Relaxed structures: IrCuZnGa

Films of IrCuZnGa with (100) faces were cut to different thicknesses. Each has the bulk's composition, and bare surfaces. The in-plane lattice was held at the bulk's, and all atoms relaxed.

IrCuZnGa (I-4m2), relaxed in r2SCAN+SOC:
{"group": "I-4m2", "cell": {"a": 3.817, "c": 7.296}, "sites": [["Cu", "2b", 0, 0, 0.5], ["Ga", "2c", 0, 0.5, 0.25], ["Ir", "2a", 0, 0, 0], ["Zn", "2d", 0, 0.5, 0.75]]}

The (100) surface of IrCuZnGa (I-4m2), 3.8 Å film, relaxed in r2SCAN:
8
Lattice="7.2784 0 0 0 3.8213 0 0 0 14.8976" pbc="T T F"
Cu 0.566 1.911 6.166
Zn 4.887 0 6.284
Ga 2.071 0 6.427
Ir 3.394 1.911 7.264
Ir 7.034 0 7.634
Ga 5.71 1.911 8.47
Zn 1.248 1.911 8.614
Cu 4.205 0 8.732

The (100) surface of IrCuZnGa (I-4m2), 3.8 Å film, relaxed in PBEsol:
8
Lattice="7.3002 0 0 0 3.7953 0 0 0 14.8976" pbc="T T F"
Cu 0.554 1.898 6.173
Zn 4.913 0 6.289
Ga 2.071 0 6.42
Ir 3.412 1.898 7.259
Ir 7.062 0 7.638
Ga 5.721 1.898 8.477
Zn 1.263 1.898 8.608
Cu 4.204 0 8.725

The (100) surface of IrCuZnGa (I-4m2), 3.8 Å film, relaxed in r2SCAN+SOC:
8
Lattice="7.2961 0 0 0 3.8171 0 0 0 14.8976" pbc="T T F"
Cu 0.569 1.909 6.171
Zn 4.901 0 6.284
Ga 2.073 0 6.429
Ir 3.401 1.909 7.26
Ir 7.049 0 7.638
Ga 5.722 1.909 8.469
Zn 1.253 1.909 8.614
Cu 4.217 0 8.727

The (100) surface of IrCuZnGa (I-4m2), 5.7 Å film, relaxed in r2SCAN:
12
Lattice="7.2784 0 0 0 3.8213 0 0 0 16.7952" pbc="T T F"
Ga 1.902 0 6.336
Zn 5.381 0 6.415
Cu 0.144 1.911 6.607
Ir 3.565 1.911 6.587
Cu 3.618 0 8.398
Ir 7.194 0 8.398
Zn 1.818 1.911 8.398
Ga 5.415 1.911 8.398
Cu 0.144 1.911 10.188
Ir 3.565 1.911 10.208
Zn 5.381 0 10.381
Ga 1.902 0 10.459

The (100) surface of IrCuZnGa (I-4m2), 5.7 Å film, relaxed in PBEsol:
12
Lattice="7.3002 0 0 0 3.7953 0 0 0 16.7952" pbc="T T F"
Ga 1.901 0 6.36
Zn 5.41 0 6.408
Cu 0.11 1.898 6.617
Ir 3.593 1.898 6.604
Cu 3.634 0 8.398
Ir 7.23 0 8.398
Zn 1.819 1.898 8.398
Ga 5.439 1.898 8.398
Cu 0.11 1.898 10.178
Ir 3.593 1.898 10.191
Ga 1.901 0 10.435
Zn 5.41 0 10.387

The (100) surface of IrCuZnGa (I-4m2), 5.7 Å film, relaxed in r2SCAN+SOC:
12
Lattice="7.2961 0 0 0 3.8171 0 0 0 16.7952" pbc="T T F"
Ga 1.907 0 6.349
Zn 5.396 0 6.417
Cu 0.138 1.909 6.609
Ir 3.576 1.909 6.591
Cu 3.628 0 8.398
Ir 7.215 0 8.398
Zn 1.818 1.909 8.398
Ga 5.435 1.909 8.398
Cu 0.138 1.909 10.186
Ir 3.576 1.909 10.204
Ga 1.907 0 10.446
Zn 5.396 0 10.379

The (100) surface of IrCuZnGa (I-4m2), 7.6 Å film, relaxed in r2SCAN:
16
Lattice="7.2784 0 0 0 3.8213 0 0 0 18.6928" pbc="T T F"
Ga 1.944 0 6.223
Zn 5.251 0 6.416
Cu 0.443 1.911 6.537
Ir 3.457 1.911 6.643
Ir 7.233 0 8.212
Ga 5.443 1.911 8.227
Cu 3.529 0 8.507
Zn 1.814 1.911 8.57
Zn 5.454 0 10.123
Cu 7.168 1.911 10.186
Ga 1.803 0 10.466
Ir 3.594 1.911 10.481
Ir 7.096 0 12.049
Cu 4.082 0 12.155
Zn 1.612 1.911 12.277
Ga 5.583 1.911 12.47

The (100) surface of IrCuZnGa (I-4m2), 7.6 Å film, relaxed in PBEsol:
16
Lattice="7.3002 0 0 0 3.7953 0 0 0 18.6928" pbc="T T F"
Ga 1.934 0 6.276
Zn 5.312 0 6.417
Cu 0.371 1.898 6.556
Ir 3.499 1.898 6.648
Ir 7.257 0 8.252
Ga 5.445 1.898 8.268
Cu 3.562 0 8.496
Zn 1.821 1.898 8.539
Zn 5.471 0 10.154
Cu 7.212 1.898 10.196
Ga 1.795 0 10.425
Ir 3.607 1.898 10.441
Ir 7.149 0 12.045
Cu 4.021 0 12.137
Zn 1.662 1.898 12.276
Ga 5.584 1.898 12.417

The (100) surface of IrCuZnGa (I-4m2), 7.6 Å film, relaxed in r2SCAN+SOC:
16
Lattice="7.2961 0 0 0 3.8171 0 0 0 18.6928" pbc="T T F"
Ga 1.949 0 6.224
Zn 5.262 0 6.417
Cu 0.449 1.909 6.541
Ir 3.464 1.909 6.646
Ir 7.25 0 8.213
Ga 5.458 1.909 8.221
Cu 3.535 0 8.509
Zn 1.817 1.909 8.574
Zn 5.465 0 10.119
Cu 7.183 1.909 10.184
Ga 1.81 0 10.472
Ir 3.602 1.909 10.48
Ir 7.112 0 12.047
Cu 4.097 0 12.152
Zn 1.614 1.909 12.276
Ga 5.597 1.909 12.469

The (100) surface of IrCuZnGa (I-4m2), 9.5 Å film, relaxed in r2SCAN:
20
Lattice="7.2784 0 0 0 3.8213 0 0 0 20.5904" pbc="T T F"
Ga 1.935 0 6.255
Zn 5.269 0 6.428
Cu 0.388 1.911 6.559
Ir 3.465 1.911 6.627
Ga 5.468 1.911 8.247
Ir 7.231 0 8.269
Cu 3.58 0 8.464
Zn 1.815 1.911 8.535
Ga 1.69 0 10.295
Zn 5.509 0 10.295
Ir 3.765 1.911 10.295
Cu 7.157 1.911 10.295
Cu 3.58 0 12.126
Zn 1.815 1.911 12.055
Ir 7.231 0 12.321
Ga 5.468 1.911 12.344
Cu 0.388 1.911 14.031
Ir 3.465 1.911 13.964
Zn 5.269 0 14.162
Ga 1.935 0 14.335

The (100) surface of IrCuZnGa (I-4m2), 9.5 Å film, relaxed in PBEsol:
20
Lattice="7.3002 0 0 0 3.7953 0 0 0 20.5904" pbc="T T F"
Ga 1.927 0 6.301
Zn 5.321 0 6.429
Cu 0.331 1.898 6.581
Ir 3.504 1.898 6.636
Ir 7.254 0 8.305
Ga 5.475 1.898 8.276
Cu 3.605 0 8.46
Zn 1.82 1.898 8.514
Ga 1.722 0 10.295
Zn 5.513 0 10.295
Ir 3.74 1.898 10.295
Cu 7.202 1.898 10.295
Cu 3.605 0 12.13
Zn 1.82 1.898 12.076
Ir 7.254 0 12.285
Ga 5.475 1.898 12.314
Cu 0.331 1.898 14.01
Ir 3.504 1.898 13.954
Zn 5.321 0 14.161
Ga 1.927 0 14.29

The (100) surface of IrCuZnGa (I-4m2), 9.5 Å film, relaxed in r2SCAN+SOC:
20
Lattice="7.2961 0 0 0 3.8171 0 0 0 20.5904" pbc="T T F"
Ga 1.938 0 6.262
Zn 5.284 0 6.429
Cu 0.39 1.909 6.562
Ir 3.475 1.909 6.625
Ga 5.482 1.909 8.246
Ir 7.249 0 8.272
Cu 3.591 0 8.464
Zn 1.82 1.909 8.534
Ga 1.695 0 10.295
Zn 5.518 0 10.295
Ir 3.766 1.909 10.295
Cu 7.175 1.909 10.295
Cu 3.591 0 12.126
Zn 1.82 1.909 12.056
Ir 7.249 0 12.318
Ga 5.482 1.909 12.345
Cu 0.39 1.909 14.028
Ir 3.475 1.909 13.965
Zn 5.284 0 14.161
Ga 1.938 0 14.329
